Relaxed structures: TiRuO3

In TiRuO3, one Ti atom in 8 was replaced by Cd, Sn or Pt. All runs used one cell of 40 atoms, in which the atoms and the lattice relaxed.

TiRuO3 (P21/m), relaxed in r2SCAN:
{"group": "P2_1/m", "cell": {"a": 5.472, "b": 3.133, "c": 7.065, "beta": 106.75}, "sites": [["O", "2e", 0.0309, 0.75, 0.8461], ["O", "2e", 0.1961, 0.75, 0.5278], ["O", "2e", 0.4828, 0.75, 0.1508], ["Ru", "2e", 0.2589, 0.25, 0.0161], ["Ti", "2e", 0.1535, 0.25, 0.6738]]}

TiRuO3 (P21/m), relaxed in PBEsol:
{"group": "P2_1/m", "cell": {"a": 5.47, "b": 3.135, "c": 7.034, "beta": 107.34}, "sites": [["O", "2e", 0.0292, 0.75, 0.8508], ["O", "2e", 0.1968, 0.75, 0.5297], ["O", "2e", 0.48, 0.75, 0.1462], ["Ru", "2e", 0.2577, 0.25, 0.0143], ["Ti", "2e", 0.1518, 0.25, 0.674]]}

TiRuO3 (P21/m), relaxed in r2SCAN+D3(BJ):
{"group": "P2_1/m", "cell": {"a": 5.441, "b": 3.124, "c": 6.985, "beta": 106.1}, "sites": [["O", "2e", 0.0334, 0.75, 0.8452], ["O", "2e", 0.1973, 0.75, 0.5228], ["O", "2e", 0.4806, 0.75, 0.1531], ["Ru", "2e", 0.2589, 0.25, 0.0167], ["Ti", "2e", 0.1562, 0.25, 0.672]]}

TiRuO3 (P21/m), relaxed in HSE12:
{"group": "P2_1/m", "cell": {"a": 5.412, "b": 3.087, "c": 7.134, "beta": 106.65}, "sites": [["O", "2e", 0.0339, 0.75, 0.8425], ["O", "2e", 0.195, 0.75, 0.5288], ["O", "2e", 0.4905, 0.75, 0.1537], ["Ru", "2e", 0.2603, 0.25, 0.0173], ["Ti", "2e", 0.1525, 0.25, 0.6746]]}

Sn substituting for Ti in TiRuO3 (P21/m), 1 in 8, relaxed in r2SCAN:
40
Lattice="3.6625 0 6.6928 -5.4696 6.3255 0.1795 -5.4696 -6.3255 0.1795" pbc="T T T"
Ru -4.081 -2.395 0.262
Ru -4.09 0.791 0.289
Ru -4.081 3.977 0.262
Ru -9.551 0.791 0.421
O -0.441 0.791 1.038
O -3.103 -3.984 1.145
O -3.117 -0.794 1.104
O -3.117 2.375 1.104
O -5.927 0.791 1.207
O -5.932 -2.367 1.258
O -8.572 -0.76 1.324
O -5.932 3.948 1.258
Ti -1.454 -0.849 2.239
Ti -1.454 2.431 2.239
Ti -6.912 -0.781 2.458
Ti -6.912 2.362 2.458
O -1.918 0.791 3.219
O -1.949 -2.401 3.271
O -1.949 3.982 3.271
O 0.141 -0.899 3.527
O -7.391 0.791 3.463
O -5.328 -3.845 3.707
O -5.364 -0.778 3.787
O -5.364 2.359 3.787
Sn -0.299 0.791 4.516
Ti -0.4 -2.41 4.625
Ti -5.869 -2.334 4.805
Ti -5.837 0.791 4.791
O -1.358 -3.954 5.822
O -1.372 -0.91 5.838
O 1.41 0.791 5.758
O -1.372 2.491 5.838
O -4.185 -2.366 5.946
O -4.159 0.791 5.932
O -4.185 3.947 5.946
O -6.827 -0.79 6.002
Ru 2.288 -0.8 6.643
Ru -3.181 -3.944 6.822
Ru -3.195 -0.795 6.828
Ru -3.195 2.377 6.828

Sn substituting for Ti in TiRuO3 (P21/m), 1 in 8, relaxed in PBEsol:
40
Lattice="3.6283 0 6.6352 -5.4703 6.3356 0.2063 -5.4703 -6.3356 0.2063" pbc="T T T"
Ru -4.086 -2.4 0.276
Ru -4.093 0.792 0.269
Ru -4.086 3.984 0.276
Ru -9.554 0.792 0.454
O -0.42 0.792 1.004
O -3.116 -3.992 1.125
O -3.135 -0.789 1.072
O -3.135 2.372 1.072
O -5.906 0.792 1.179
O -5.922 -2.371 1.254
O -8.586 -0.759 1.332
O -5.922 3.954 1.254
Ti -1.466 -0.86 2.229
Ti -1.466 2.443 2.229
Ti -6.912 -0.785 2.479
Ti -6.912 2.369 2.479
O -1.937 0.792 3.17
O -1.974 -2.41 3.253
O -1.974 3.994 3.253
O 0.125 -0.925 3.503
O -7.401 0.792 3.464
O -5.345 -3.827 3.709
O -5.387 -0.783 3.814
O -5.387 2.367 3.814
Sn -0.297 0.792 4.457
Ti -0.445 -2.416 4.612
Ti -5.915 -2.336 4.819
Ti -5.869 0.792 4.798
O 1.405 0.792 5.746
O -1.405 -3.959 5.834
O -1.42 -0.911 5.861
O -1.42 2.495 5.861
O -4.213 -2.369 5.973
O -6.876 -0.792 6.04
O -4.179 0.792 5.952
O -4.213 3.953 5.973
Ru 2.26 -0.801 6.607
Ru -3.21 -3.95 6.814
Ru -3.226 -0.796 6.823
Ru -3.226 2.38 6.823

Sn substituting for Ti in TiRuO3 (P21/m), 1 in 8, relaxed in r2SCAN+D3(BJ):
40
Lattice="3.6863 0 6.6598 -5.4389 6.3057 0.1423 -5.4389 -6.3057 0.1423" pbc="T T T"
Ru -4.059 -2.387 0.238
Ru -4.059 3.964 0.238
Ru -4.067 0.788 0.268
Ru -9.498 0.788 0.36
O -0.447 0.788 1.039
O -3.094 -3.971 1.13
O -3.109 -0.794 1.092
O -3.109 2.37 1.092
O -5.906 -2.356 1.214
O -5.904 0.788 1.167
O -5.906 3.933 1.214
O -8.533 -0.758 1.272
Ti -1.452 -0.844 2.226
Ti -1.452 2.42 2.226
Ti -6.874 -0.778 2.402
Ti -6.874 2.355 2.402
O -1.906 0.788 3.217
O -1.932 -2.394 3.265
O -1.932 3.971 3.265
O -7.345 0.788 3.418
O 0.18 -0.896 3.463
O -5.259 -3.833 3.606
O -5.294 -0.775 3.684
O -5.294 2.351 3.684
Sn -0.244 0.788 4.463
Ti -0.35 -2.403 4.571
Ti -5.789 -2.326 4.713
Ti -5.758 0.788 4.699
O 1.455 0.788 5.705
O -1.299 -3.943 5.756
O -1.31 -0.902 5.768
O -4.085 0.788 5.836
O -1.31 2.479 5.768
O -4.107 -2.359 5.851
O -6.738 -0.787 5.898
O -4.107 3.936 5.851
Ru 2.32 -0.799 6.599
Ru -3.118 -3.931 6.742
Ru -3.133 -0.792 6.742
Ru -3.133 2.368 6.742

Sn substituting for Ti in TiRuO3 (P21/m), 1 in 8, relaxed in HSE12:
40
Lattice="3.6133 0 6.7546 -5.4069 6.2284 0.187 -5.4069 -6.2284 0.187" pbc="T T T"
Ru -4.03 -2.355 0.267
Ru -4.038 0.779 0.316
Ru -4.03 3.912 0.267
Ru -9.44 0.779 0.443
O -0.467 0.779 1.072
O -3.035 -3.917 1.172
O -3.039 -0.792 1.15
O -3.039 2.349 1.15
O -5.885 -2.326 1.296
O -5.893 0.779 1.278
O -5.885 3.883 1.296
O -8.442 -0.754 1.359
Ti -1.424 -0.833 2.257
Ti -1.424 2.39 2.257
Ti -6.832 -0.764 2.48
Ti -6.832 2.321 2.48
O -1.914 -2.363 3.297
O -1.893 0.779 3.263
O -1.914 3.92 3.297
O -7.311 0.779 3.503
O 0.13 -0.878 3.579
O -5.277 -3.794 3.766
O -5.31 -0.761 3.831
O -5.31 2.318 3.831
Sn -0.335 0.779 4.594
Ti -0.395 -2.377 4.666
Ti -5.783 0.779 4.847
Ti -5.802 -2.294 4.853
O -1.325 -3.896 5.85
O 1.329 0.779 5.816
O -1.337 -0.871 5.864
O -1.337 2.428 5.864
O -4.173 -2.327 5.98
O -6.732 -0.775 6.037
O -4.16 0.779 5.973
O -4.173 3.884 5.98
Ru 2.247 -0.789 6.693
Ru -3.16 -3.882 6.88
Ru -3.173 -0.78 6.884
Ru -3.173 2.337 6.884

Sn substituting for Ti in TiRuO3 (P21/m), 1 in 8, relaxed in HSE06:
40
Lattice="3.6173 0 6.7427 -5.4262 6.2601 0.1941 -5.4262 -6.2601 0.1941" pbc="T T T"
Ru -4.046 -2.369 0.272
Ru -4.054 0.783 0.298
Ru -4.046 3.934 0.272
Ru -9.472 0.783 0.45
O -3.063 -0.789 1.134
O -0.456 0.783 1.058
O -3.063 2.354 1.134
O -3.054 -3.941 1.169
O -5.899 -2.341 1.295
O -5.898 0.783 1.26
O -5.899 3.906 1.295
O -8.48 -0.754 1.363
Ti -1.436 -0.841 2.255
Ti -1.436 2.406 2.255
Ti -6.856 -0.769 2.487
Ti -6.856 2.335 2.487
O -1.902 0.783 3.247
O -1.93 -2.376 3.289
O -1.93 3.941 3.289
O -7.336 0.783 3.501
O 0.124 -0.888 3.576
O -5.302 -3.807 3.77
O -5.335 -0.767 3.844
O -5.335 2.332 3.844
Sn -0.329 0.783 4.574
Ti -0.409 -2.389 4.67
Ti -5.835 -2.306 4.864
Ti -5.808 0.783 4.852
O 1.346 0.783 5.813
O -1.347 -3.915 5.86
O -1.362 -0.889 5.879
O -1.362 2.454 5.879
O -4.191 -2.34 5.995
O -4.17 0.783 5.984
O -4.191 3.905 5.995
O -6.774 -0.78 6.054
Ru 2.249 -0.792 6.689
Ru -3.177 -3.903 6.884
Ru -3.191 -0.786 6.889
Ru -3.191 2.351 6.889
